Relaxed structures: Cd4S3Te

One point defect at a time was put into Cd4S3Te: S vacancy (site 1 of 2); Cd vacancy (next to 2 S and 2 Te); Te vacancy. The perfect cell has 32 atoms. Its lattice was held, and the atoms relaxed.

Cd4S3Te (P-4m2), relaxed in SG4 (VASP):
{"group": "P-4m2", "cell": {"a": 4.258, "c": 11.892}, "sites": [["Cd", "2g", 0, 0.5, 0.3836], ["Cd", "2g", 0, 0.5, 0.851], ["S", "1c", 0.5, 0.5, 0.5], ["S", "2e", 0, 0, 0.2667], ["Te", "1b", 0.5, 0.5, 0]]}

A neutral S vacancy (site 1 of 2) in Cd4S3Te (P-4m2), 32-atom cell, relaxed in r2SCAN (our DFT code):
31
Lattice="0 8.5973 0 -8.5973 0 0 4.2986 4.2986 11.958" pbc="T T T"
Te -6.492 1.936 0.148
Te -2.103 1.946 0.139
Cd -6.412 4.223 1.733
Cd -2.183 4.222 1.741
Cd -6.819 8.372 2.04
Cd -1.837 8.374 2.019
S 0.002 4.416 3.116
S -4.305 8.557 3.099
S -4.299 4.296 3.204
Cd 0.003 6.922 4.062
Cd -4.298 2.086 4.489
Cd -4.299 6.493 4.598
Cd 0.005 2.667 4.864
S -2.028 6.503 5.805
S 2.033 6.5 5.812
S -6.43 10.737 5.994
S -2.162 10.738 5.989
Cd -2.151 4.405 7.3
Cd 2.158 4.403 7.305
Cd -2.094 8.526 7.368
Cd 2.098 8.524 7.372
S -4.294 4.346 8.72
S 0.002 4.301 8.729
S -4.295 8.551 8.727
S 0 8.518 8.868
Cd -4.289 10.738 10.11
Cd -4.291 6.467 10.246
Cd 0.002 10.766 10.174
Cd -0.002 6.341 10.327
Te -2.166 10.71 11.947
Te 2.176 10.7 11.94

A neutral S vacancy (site 1 of 2) in Cd4S3Te (P-4m2), 32-atom cell, relaxed in PBEsol (our DFT code):
31
Lattice="0 8.505 0 -8.505 0 0 4.2525 4.2525 11.8752" pbc="T T T"
Te -2.075 1.911 0.141
Te -6.426 1.901 0.153
Cd -6.341 4.176 1.709
Cd -2.162 4.173 1.718
Cd -6.779 8.281 2.044
Cd -1.793 8.281 2.02
S 0.002 4.369 3.083
S -4.261 8.47 3.057
S -4.253 4.254 3.174
Cd 0.001 6.828 4.049
Cd -4.251 2.063 4.449
Cd -4.253 6.432 4.552
Cd 0.006 2.629 4.819
S -2.007 6.438 5.762
S 2.011 6.435 5.768
S -2.142 10.622 5.946
S -6.355 10.621 5.951
Cd -2.125 4.355 7.246
Cd 2.133 4.354 7.252
Cd -2.07 8.439 7.322
Cd 2.074 8.436 7.326
S -4.247 4.301 8.659
S 0.002 4.257 8.672
S -4.248 8.462 8.672
S 0 8.428 8.819
Cd -4.24 10.627 10.041
Cd 0.003 10.657 10.111
Cd -4.243 6.399 10.175
Cd -0.002 6.27 10.263
Te -2.145 10.609 11.871
Te 2.158 10.594 11.862

A neutral Cd vacancy (next to 2 S and 2 Te) in Cd4S3Te (P-4m2), 32-atom cell, spin-polarized, relaxed in r2SCAN (our DFT code):
{"group": "Imm2", "cell": {"a": 8.597, "b": 8.597, "c": 23.916}, "sites": [["Cd", "2a", 0, 0, 0.1732], ["Cd", "2a", 0, 0, 0.4411], ["Cd", "2a", 0, 0, 0.9443], ["Cd", "2b", 0, 0.5, 0.1669], ["Cd", "2b", 0, 0.5, 0.4425], ["Cd", "2b", 0, 0.5, 0.6781], ["Cd", "2b", 0, 0.5, 0.9444], ["Cd", "8e", 0.2367, 0.2494, 0.824], ["Cd", "8e", 0.2475, 0.24, 0.5608], ["S", "4c", 0.2416, 0, 0.621], ["S", "4c", 0.2466, 0.5, 0.882], ["S", "4c", 0.2477, 0.5, 0.6169], ["S", "4c", 0.2483, 0, 0.8832], ["S", "4d", 0, 0.2491, 0.4995], ["S", "4d", 0, 0.2499, 0.0017], ["Te", "4d", 0, 0.217, 0.7428], ["Te", "4d", 0, 0.2538, 0.2503]]}

A neutral Cd vacancy (next to 2 S and 2 Te) in Cd4S3Te (P-4m2), 32-atom cell, spin-polarized, relaxed in PBEsol (our DFT code):
{"group": "Imm2", "cell": {"a": 8.505, "b": 8.505, "c": 23.75}, "sites": [["Cd", "2a", 0, 0, 0.1738], ["Cd", "2a", 0, 0, 0.4404], ["Cd", "2a", 0, 0, 0.9445], ["Cd", "2b", 0, 0.5, 0.1664], ["Cd", "2b", 0, 0.5, 0.4425], ["Cd", "2b", 0, 0.5, 0.6792], ["Cd", "2b", 0, 0.5, 0.944], ["Cd", "8e", 0.2348, 0.2486, 0.8233], ["Cd", "8e", 0.2474, 0.2392, 0.5613], ["S", "4c", 0.2379, 0, 0.6225], ["S", "4c", 0.246, 0.5, 0.8811], ["S", "4c", 0.2474, 0.5, 0.6174], ["S", "4c", 0.248, 0, 0.8833], ["S", "4d", 0, 0.2485, 0.4996], ["S", "4d", 0, 0.2505, 0.0021], ["Te", "4d", 0, 0.2099, 0.7413], ["Te", "4d", 0, 0.2554, 0.2504]]}

A neutral Te vacancy in Cd4S3Te (P-4m2), 32-atom cell, relaxed in r2SCAN (our DFT code):
31
Lattice="0 8.5973 0 -8.5973 0 0 4.2986 4.2986 11.958" pbc="T T T"
Te -2.173 2.149 0.045
Te -6.448 6.447 0.179
Cd -6.272 0.561 1.41
Cd -6.272 3.737 1.41
Cd -2.065 4.328 1.846
Cd -2.065 8.567 1.846
S 0.192 4.226 3.048
S 0.192 8.669 3.048
S -4.297 4.232 3.138
S -4.297 8.663 3.138
Cd 0.144 6.447 4.393
Cd -4.355 6.447 4.481
Cd 0.029 2.149 4.551
Cd -4.305 2.149 4.66
S -2.091 6.447 5.805
S 2.152 6.447 6.016
S -2.102 10.746 6.008
S 2.111 10.746 6.098
Cd -2.095 4.368 7.33
Cd -2.095 8.527 7.33
Cd 2.018 4.322 7.481
Cd 2.018 8.573 7.481
S -4.285 4.275 8.757
S -4.285 8.62 8.757
S -0.116 4.427 8.975
S -0.116 8.468 8.975
Cd -4.646 6.447 9.937
Cd -0.134 10.746 10.205
Cd -4.242 10.746 10.285
Cd -0.457 6.447 10.773
Te 2.109 10.746 11.955

A neutral Te vacancy in Cd4S3Te (P-4m2), 32-atom cell, relaxed in PBEsol (our DFT code):
31
Lattice="0 8.505 0 -8.505 0 0 4.2525 4.2525 11.8752" pbc="T T T"
Te -2.161 2.126 0.043
Te -6.38 6.378 0.188
Cd -6.197 0.554 1.397
Cd -6.197 3.698 1.397
Cd -2.038 4.28 1.826
Cd -2.038 8.476 1.826
S 0.198 4.18 3.017
S 0.198 8.576 3.017
S -4.248 4.187 3.111
S -4.248 8.57 3.111
Cd 0.14 6.378 4.36
Cd 0.03 2.126 4.515
Cd -4.306 6.378 4.451
Cd -4.259 2.126 4.625
S -2.067 6.378 5.765
S 2.128 6.378 5.973
S -2.078 10.631 5.963
S 2.088 10.631 6.056
Cd -2.072 4.319 7.282
Cd -2.072 8.437 7.282
Cd 1.994 4.277 7.435
Cd 1.994 8.48 7.435
S -4.238 4.223 8.698
S -4.238 8.533 8.698
S -0.119 4.383 8.921
S -0.119 8.374 8.921
Cd -4.591 6.378 9.875
Cd -0.14 10.631 10.133
Cd -4.197 10.631 10.217
Cd -0.47 6.378 10.713
Te 2.08 10.631 11.868

A neutral Te vacancy in Cd4S3Te (P-4m2), 32-atom cell, relaxed in SG4 (VASP):
31
Lattice="0 8.5155 0 -8.5155 0 0 4.2578 4.2578 11.8917" pbc="T T T"
Te -2.173 2.128 0.043
Te -6.391 6.386 0.191
Cd -6.201 0.549 1.395
Cd -6.201 3.708 1.395
Cd -2.04 4.286 1.829
Cd -2.04 8.487 1.829
S 0.204 4.185 3.015
S 0.204 8.587 3.015
S -4.254 4.192 3.114
S -4.254 8.58 3.114
Cd 0.145 6.386 4.361
Cd 0.033 2.128 4.519
Cd -4.311 6.386 4.457
Cd -4.266 2.128 4.632
S -2.066 6.386 5.766
S 2.131 6.386 5.983
S -2.078 10.644 5.97
S 2.09 10.644 6.069
Cd -2.069 4.327 7.29
Cd -2.069 8.445 7.29
Cd 1.996 4.283 7.452
Cd 1.996 8.489 7.452
S -4.24 4.229 8.709
S -4.24 8.544 8.709
S -0.119 4.394 8.94
S -0.119 8.379 8.94
Cd -4.601 6.386 9.891
Cd -0.147 10.644 10.144
Cd -4.206 10.644 10.23
Cd -0.487 6.386 10.74
Te 2.077 10.644 11.883
